Relaxed structures: WCoCuAl

A uniaxial stress strained WCoCuAl along [100]. Positive strain is tensile. The atoms and the rest of the lattice relaxed, so that the only stress is the imposed one.

WCoCuAl (P4mm), relaxed in r2SCAN (VASP):
{"group": "P4mm", "cell": {"a": 2.797, "c": 6.47}, "sites": [["Al", "1a", 0, 0, 0.4595], ["Co", "1b", 0.5, 0.5, 0.2555], ["Cu", "1a", 0, 0, 0.0259], ["W", "1b", 0.5, 0.5, 0.7591]]}

WCoCuAl (P4mm), -1% uniaxial strain along [100], relaxed in r2SCAN (VASP):
{"group": "Pmm2", "cell": {"a": 2.77, "b": 2.798, "c": 6.517}, "sites": [["Al", "1a", 0, 0, 0.4595], ["Co", "1d", 0.5, 0.5, 0.2557], ["Cu", "1a", 0, 0, 0.026], ["W", "1d", 0.5, 0.5, 0.7587]]}

WCoCuAl (P4mm), -1% uniaxial strain along [100], relaxed in PBEsol (VASP):
{"group": "Pmm2", "cell": {"a": 2.767, "b": 2.794, "c": 6.483}, "sites": [["Al", "1a", 0, 0, 0.4605], ["Co", "1d", 0.5, 0.5, 0.2536], ["Cu", "1a", 0, 0, 0.0254], ["W", "1d", 0.5, 0.5, 0.7605]]}

WCoCuAl (P4mm), +1% uniaxial strain along [100], relaxed in r2SCAN (VASP):
{"group": "Pmm2", "cell": {"a": 2.795, "b": 2.825, "c": 6.428}, "sites": [["Al", "1a", 0, 0, 0.5406], ["Co", "1d", 0.5, 0.5, 0.7448], ["Cu", "1a", 0, 0, 0.9741], ["W", "1d", 0.5, 0.5, 0.2405]]}

WCoCuAl (P4mm), +1% uniaxial strain along [100], relaxed in PBEsol (VASP):
{"group": "Pmm2", "cell": {"a": 2.794, "b": 2.823, "c": 6.384}, "sites": [["Al", "1a", 0, 0, 0.5398], ["Co", "1d", 0.5, 0.5, 0.747], ["Cu", "1a", 0, 0, 0.9746], ["W", "1d", 0.5, 0.5, 0.2387]]}

WCoCuAl (P4mm), +2% uniaxial strain along [100], relaxed in r2SCAN (VASP):
{"group": "Pmm2", "cell": {"a": 2.793, "b": 2.853, "c": 6.386}, "sites": [["Al", "1a", 0, 0, 0.5406], ["Co", "1d", 0.5, 0.5, 0.7451], ["Cu", "1a", 0, 0, 0.9741], ["W", "1d", 0.5, 0.5, 0.2401]]}

WCoCuAl (P4mm), +2% uniaxial strain along [100], relaxed in PBEsol (VASP):
{"group": "Pmm2", "cell": {"a": 2.792, "b": 2.851, "c": 6.338}, "sites": [["Al", "1a", 0, 0, 0.5398], ["Co", "1d", 0.5, 0.5, 0.7474], ["Cu", "1a", 0, 0, 0.9745], ["W", "1d", 0.5, 0.5, 0.2383]]}

WCoCuAl (P4mm), +2% uniaxial strain along [100], other dimensions held, relaxed in r2SCAN (VASP):
{"group": "Pmm2", "cell": {"a": 2.797, "b": 2.853, "c": 6.468}, "sites": [["Al", "1a", 0, 0, 0.5406], ["Co", "1d", 0.5, 0.5, 0.7447], ["Cu", "1a", 0, 0, 0.9744], ["W", "1d", 0.5, 0.5, 0.2403]]}

WCoCuAl (P4mm), +2% uniaxial strain along [100], other dimensions held, relaxed in PBEsol (VASP):
{"group": "Pmm2", "cell": {"a": 2.795, "b": 2.851, "c": 6.431}, "sites": [["Al", "1a", 0, 0, 0.5397], ["Co", "1d", 0.5, 0.5, 0.747], ["Cu", "1a", 0, 0, 0.9749], ["W", "1d", 0.5, 0.5, 0.2384]]}
